Relaxed structures: ScFe2

In ScFe2, the spins of the Fe atoms were started parallel, alternating in sign from one plane of Fe to the next, or absent. The atoms, the lattice and the sizes of the moments relaxed in each state.

ScFe2 (started in P63/mmc), spins alternating (11-20) planes, relaxed in PBEsol (VASP):
{"group": "Cmcm", "cell": {"a": 4.765, "b": 8.24, "c": 7.925}, "sites": [["Fe", "4a", 0, 0, 0], ["Fe", "4c", 0, 0.1703, 0.75], ["Fe", "8g", 0.245, 0.4148, 0.75], ["Sc", "8f", 0, 0.3338, 0.0646]]}

ScFe2 (P63/mmc), no spin, relaxed in PBEsol (VASP):
{"group": "P6_3/mmc", "cell": {"a": 4.736, "c": 7.951}, "sites": [["Fe", "2a", 0, 0, 0], ["Fe", "6h", 0.1709, 0.3419, 0.75], ["Sc", "4f", "1/3", "2/3", 0.0655]]}
